Relaxed structures: MoAl5

In MoAl5, every Mo atom was replaced by Co or Ta. Each began in the structure of MoAl5, and the atoms and the lattice relaxed within its symmetry.

TaAl5 (R-3c), relaxed in PBEsol (GPAW):
{"group": "R-3c", "cell": {"a": 5.017, "c": 26.499}, "sites": [["Al", "12c", 0, 0, 0.1699], ["Al", "18e", 0, 0.3448, 0.25], ["Ta", "6b", 0, 0, 0]]}

CoAl5 (R-3c), held on the lattice of MoAl5, relaxed in PBEsol (GPAW):
{"group": "R-3c", "cell": {"a": 4.917, "c": 26.186}, "sites": [["Al", "12c", 0, 0, 0.1687], ["Al", "18e", 0, 0.3548, 0.25], ["Co", "6b", 0, 0, 0]]}
